Relaxed structures: FeSi2

In FeSi2, one Fe atom in 8 was replaced by Ge or Sb. All runs used one cell of 24 atoms, in which the atoms and the lattice relaxed.

Sb substituting for Fe in FeSi2 (P4/mmm), 1 in 8, spin-polarized, relaxed in r2SCAN (VASP):
{"group": "I4/mmm", "cell": {"a": 7.912, "c": 10.243}, "sites": [["Fe", "2b", 0, 0, 0.5], ["Fe", "4c", 0, 0.5, 0], ["Fe", "8h", 0.2445, 0.2445, 0], ["Sb", "2a", 0, 0, 0], ["Si", "16n", 0, 0.2454, 0.3713], ["Si", "16n", 0, 0.2837, 0.1442]]}

Sb substituting for Fe in FeSi2 (P4/mmm), 1 in 8, spin-polarized, relaxed in PBEsol (GPAW):
{"group": "I4/mmm", "cell": {"a": 7.861, "c": 10.347}, "sites": [["Fe", "2b", 0, 0, 0.5], ["Fe", "4c", 0, 0.5, 0], ["Fe", "8h", 0.245, 0.245, 0], ["Sb", "2a", 0, 0, 0], ["Si", "16n", 0, 0.2451, 0.3706], ["Si", "16n", 0, 0.2829, 0.1458]]}
